Relaxed structures: AlIn5As6

Films of AlIn5As6 with (010) faces were cut to different thicknesses. Each has the bulk's composition, and bare surfaces. Indices refer to the conventional cell of the ordered crystal (Cm). On the cubic axes of the simpler crystal in which Al and In aren't told apart, (010) is of the type {110}. The in-plane lattice was held at the bulk's, and all atoms relaxed.

The (010) surface of AlIn5As6 (Cm), 12.7 Å film, relaxed in PBEsol (VASP):
24
Lattice="7.3748 0.0002 0 -2.4536 6.9497 0 0 0 23.6546" pbc="T T F"
As -2.379 6.894 6.165
As 2.584 3.387 6.413
In 0.257 2.386 7.045
In 2.757 5.912 7.063
In -1.304 6.141 8.471
Al 3.578 2.682 8.553
As 3.591 0.193 8.7
As 5.928 3.505 8.669
As 2.432 3.492 10.613
As 7.324 0.04 10.69
In -0.078 2.667 10.795
In 2.381 6.137 10.836
In 3.608 2.662 12.819
In -1.305 6.142 12.86
As 3.659 0.017 13.041
As 6.097 3.515 12.965
As 7.155 0.03 14.985
As 2.364 3.668 14.955
Al 2.351 6.157 15.101
In -0.078 2.666 15.183
In 3.984 2.438 16.591
In -0.97 5.86 16.61
As 1.357 6.862 17.241
As -1.152 3.419 17.49

The (010) surface of AlIn5As6 (Cm), 19.1 Å film, relaxed in PBEsol (VASP):
36
Lattice="7.3748 0.0002 0 -2.4536 6.9497 0 0 0 30.0275" pbc="T T F"
As -2.352 6.868 6.163
As 2.616 3.368 6.419
In 0.283 2.365 7.019
In 2.78 5.896 7.059
In -1.287 6.127 8.481
Al 3.6 2.667 8.567
As 5.951 3.489 8.632
As 3.612 0.176 8.695
As 2.468 3.469 10.64
As 7.353 0.019 10.707
In -0.043 2.645 10.736
In 2.409 6.116 10.821
In 3.632 2.646 12.871
As 6.109 3.51 12.879
In -1.284 6.126 12.895
As 3.672 0.006 13.02
As 7.201 0.001 15.014
In -0.032 2.636 15.014
As 2.418 3.627 15.014
Al 2.412 6.113 15.014
As 3.672 0.006 17.008
As 6.109 3.51 17.149
In -1.284 6.126 17.132
In 3.632 2.646 17.157
In 2.409 6.116 19.207
As 7.353 0.019 19.321
In -0.043 2.645 19.291
As 2.468 3.469 19.388
As 3.612 0.176 21.332
As 5.951 3.489 21.395
Al 3.6 2.667 21.46
In -1.287 6.127 21.547
In 0.283 2.365 23.009
In 2.78 5.896 22.969
As 2.616 3.368 23.608
As -2.352 6.868 23.865
